Relaxed structures: K2Te

In K2Te, one Te atom in 8 was replaced by Sb or I. All runs used one cell of 24 atoms, in which the atoms and the lattice relaxed.

K2Te (Fm-3m), relaxed in PBE (GPAW):
{"group": "Fm-3m", "cell": {"a": 8.222}, "sites": [["K", "8c", 0.25, 0.25, 0.25], ["Te", "4a", 0, 0, 0]]}

Sb substituting for Te in K2Te (Fm-3m), 1 in 8, spin-polarized, relaxed in r2SCAN (VASP):
{"group": "Fm-3m", "cell": {"a": 16.422}, "sites": [["K", "32f", 0.1247, 0.1247, 0.3753], ["K", "32f", 0.1264, 0.1264, 0.1264], ["Sb", "4a", 0, 0, 0], ["Te", "4b", 0, 0, 0.5], ["Te", "24d", 0, 0.25, 0.25]]}

Sb substituting for Te in K2Te (Fm-3m), 1 in 8, spin-polarized, relaxed in PBE (GPAW):
{"group": "Fm-3m", "cell": {"a": 16.493}, "sites": [["K", "32f", 0.1247, 0.1247, 0.3753], ["K", "32f", 0.1263, 0.1263, 0.1263], ["Sb", "4a", 0, 0, 0], ["Te", "4b", 0, 0, 0.5], ["Te", "24d", 0, 0.25, 0.25]]}

I substituting for Te in K2Te (Fm-3m), 1 in 8, spin-polarized, relaxed in r2SCAN (VASP):
{"group": "Fm-3m", "cell": {"a": 16.494}, "sites": [["I", "4a", 0, 0, 0], ["K", "32f", 0.1234, 0.1234, 0.3766], ["K", "32f", 0.13, 0.13, 0.13], ["Te", "4b", 0, 0, 0.5], ["Te", "24d", 0, 0.25, 0.25]]}

I substituting for Te in K2Te (Fm-3m), 1 in 8, spin-polarized, relaxed in PBE (GPAW):
{"group": "Fm-3m", "cell": {"a": 16.619}, "sites": [["I", "4a", 0, 0, 0], ["K", "32f", 0.1236, 0.1236, 0.3764], ["K", "32f", 0.1305, 0.1305, 0.1305], ["Te", "4b", 0, 0, 0.5], ["Te", "24d", 0, 0.25, 0.25]]}
